Relaxed structures: CaH2

Shear strain was applied to CaH2 between [001] and [100]. The strain is the decrease of the right angle between them, in hundredths of a radian. Only the atoms relaxed in the strained cells.

CaH2 (Pnma), +2.25% shear strain between [001] and [100], relaxed in PBE:
{"group": "P2_1/m", "cell": {"a": 5.902, "b": 3.571, "c": 6.766, "beta": 91.29}, "sites": [["Ca", "2e", 0.239, 0.75, 0.1094], ["Ca", "2e", 0.2605, 0.25, 0.6109], ["H", "2e", 0.0234, 0.25, 0.3226], ["H", "2e", 0.1443, 0.25, 0.9275], ["H", "2e", 0.3556, 0.75, 0.4274], ["H", "2e", 0.4721, 0.75, 0.8233]]}

CaH2 (Pnma), +4.5% shear strain between [001] and [100], relaxed in PBE:
{"group": "P2_1/m", "cell": {"a": 5.903, "b": 3.571, "c": 6.767, "beta": 92.58}, "sites": [["Ca", "2e", 0.239, 0.75, 0.1083], ["Ca", "2e", 0.2602, 0.25, 0.6114], ["H", "2e", 0.0207, 0.25, 0.3223], ["H", "2e", 0.1441, 0.25, 0.9274], ["H", "2e", 0.3555, 0.75, 0.4273], ["H", "2e", 0.4703, 0.75, 0.8237]]}

CaH2 (Pnma), +6.75% shear strain between [001] and [100], relaxed in PBE:
{"group": "P2_1/m", "cell": {"a": 5.905, "b": 3.571, "c": 6.769, "beta": 93.87}, "sites": [["Ca", "2e", 0.2391, 0.75, 0.1069], ["Ca", "2e", 0.2597, 0.25, 0.6117], ["H", "2e", 0.0176, 0.25, 0.3221], ["H", "2e", 0.1438, 0.25, 0.9272], ["H", "2e", 0.3554, 0.75, 0.427], ["H", "2e", 0.4687, 0.75, 0.8241]]}
